Relaxed structures: Cu

In pure Cu, a fraction x of the Cu atoms was replaced by Fe. Every composition used one cell of 4 atoms, and the atoms and the lattice relaxed.

Cu (Fm-3m), relaxed in r2SCAN (GPAW):
{"group": "Fm-3m", "cell": {"a": 3.591}, "sites": [["Cu", "4a", 0, 0, 0]]}

FeCu (P4/mmm), spin-polarized, relaxed in PBE (GPAW):
{"group": "P4/mmm", "cell": {"a": 2.542, "c": 3.731}, "sites": [["Cu", "1d", 0.5, 0.5, 0.5], ["Fe", "1a", 0, 0, 0]]}

FeCu (P4/mmm), spin-polarized, relaxed in vdW-DF-cx (SIESTA):
{"group": "P4/mmm", "cell": {"a": 2.478, "c": 3.719}, "sites": [["Cu", "1d", 0.5, 0.5, 0.5], ["Fe", "1a", 0, 0, 0]]}

Fe (Fm-3m), relaxed in r2SCAN (GPAW) (doubtful):
{"group": "Fm-3m", "cell": {"a": 3.432}, "sites": [["Fe", "4a", 0, 0, 0]]}

Fe (Fm-3m), relaxed in vdW-DF-cx (SIESTA) (doubtful):
{"group": "Fm-3m", "cell": {"a": 3.412}, "sites": [["Fe", "4a", 0, 0, 0]]}
